Orthorhombic Mg3ZnGa4 from first principles

The starting structure is a calculated one from the Alexandria database (agm003550477).

Method
The geometry is from r2SCAN (our DFT code, 500 eV cutoff) under symmetry constraints. Values from PBEsol (our DFT code) and the machine-learned potential MACE-MPA-0 follow a separate relaxation.

Computing times, on virtual CPUs of a shared AMD EPYC server
Method | k-points | One run
r2SCAN (our DFT code) | 12×12×12 | 2.7 min on 2 CPUs
r2SCAN (VASP) | 12×12×12 | not given
PBEsol (our DFT code) | 12×12×12 | 2 min on 1 CPU
r2SCAN+SOC (our DFT code) | 12×12×12 | 81 s on 6 CPUs
HSE06 (our DFT code) | 11×11×11 | 60 s on 16 CPUs
MACE-MPA-0 | n/a | under 1 s on 1 CPU
One run is the wall time to compute the 8-atom cell from scratch, at fixed geometry with those k-points, plus any analysis of its bands, orbitals and charges, which differs between methods.

The density of states is a broadened average over interpolated bands, and can be 20% or more from the value at the Fermi level itself.

Structure
The crystal is orthorhombic (Immm). Its primitive cell in POSCAR format:
Mg3ZnGa4
1.0
-3.0969 0 0
0 5.5203 0
1.5484 -2.7601 -8.6874
Mg Zn Ga
3 1 4
Direct
0 0 0
0.234 0.734 0.4679
0.766 0.266 0.5321
0.5 0.5 0
0.622 0.8801 0.2439
0.378 0.1199 0.7561
0.622 0.3638 0.2439
0.378 0.6362 0.7561

Stability
At 0 K, PBEsol finds no imaginary vibration at the zone centre, though MACE-MPA-0 finds it unstable, with imaginary vibration in a supercell of 64 atoms (down to 46i cm⁻¹).

Properties
Property | r2SCAN | PBEsol | MACE-MPA-0
Formation energy (eV/atom) | −0.055 | −0.071 | −0.082
Volume per atom (Å³) | 18.56 | 18.34 | 19.27
Bulk modulus (GPa) | n/a | 53 | 45
Density of states at E_F (states/eV per atom) | 0.32 | 0.36 | n/a
Shear modulus (GPa) | n/a | 16 | 14
Debye temperature from elasticity (K) | n/a | 237 | 219
Highest phonon at Γ (cm⁻¹) | n/a | 260 | 218

It has no band gap in r2SCAN. It has none in HSE06 either.